Relaxed structures: NbReS2Se2

In NbReS2Se2 at 6 GPa, every Re atom was replaced by Mo or Sn. Each began in the structure of NbReS2Se2, and the atoms and the lattice relaxed at 6 GPa within its symmetry.

NbMoS2Se2 (P-6m2), at 6 GPa, relaxed in PBE+D3(BJ) (VASP):
{"group": "P-6m2", "cell": {"a": 3.215, "c": 11.759}, "sites": [["Mo", "1e", "2/3", "1/3", 0], ["Nb", "1b", 0, 0, 0.5], ["S", "2g", 0, 0, 0.13], ["Se", "2i", "2/3", "1/3", 0.3519]]}

NbSnS2Se2 (P-6m2), at 6 GPa, relaxed in PBE+D3(BJ) (VASP):
{"group": "P-6m2", "cell": {"a": 3.432, "c": 11.397}, "sites": [["Nb", "1b", 0, 0, 0.5], ["S", "2g", 0, 0, 0.1432], ["Se", "2i", "2/3", "1/3", 0.3554], ["Sn", "1e", "2/3", "1/3", 0]]}
